Computed properties of Al2GaBNSb3 (Amm2)

This crystal was built from Ga3BNP3 (Amm2; itself made from GaP by substitution) by replacing 66.7% of the Ga by Al in an ordered pattern, then replacing P by Sb.

The geometry is from PBEsol (VASP, 520 eV cutoff) under symmetry constraints. Values from the machine-learned potential SevenNet-0 follow a separate relaxation.

Computing times, on virtual CPUs of a shared server
Method | k-points | One run
PBEsol (VASP) | 10×6×6 | 3.7 min on 1 CPU
revTPSS (VASP) | 10×6×6 | 6.3 min on 2 CPUs
SevenNet-0 | n/a | under 1 s on 1 CPU
One run is the wall time to compute the 8-atom cell from scratch, at fixed geometry with those k-points, plus any analysis of its bands, orbitals and charges, which differs between methods.

The density of states is a broadened average over interpolated bands, and can be 20% or more from the value at the Fermi level itself.

The crystal is orthorhombic (Amm2). Its primitive cell in POSCAR format:
Al2GaBNSb3
1.0
3.7551 0 0
0 3.9357 5.6718
0 -3.9357 5.6718
B N Sb Al Ga
1 1 3 2 1
Direct
0.5 0.5019 0.5019
0 0.8702 0.8702
0.5 0.8472 0.3781
0 0.3873 0.3873
0.5 0.3781 0.8472
0 0.5766 0.9771
0 0.9771 0.5766
0.5 0.9616 0.9616

Property | PBEsol | SevenNet-0
Formation energy (eV/atom) | 0.015 | −0.038
Volume per atom (Å³) | 20.96 | 21.57
Bulk modulus (GPa) | n/a | 54
Density of states at E_F (states/eV per atom) | 0.21 | n/a

It has no band gap in PBEsol.

At 0 K, SevenNet-0 finds no imaginary vibration in a supercell of 16 atoms.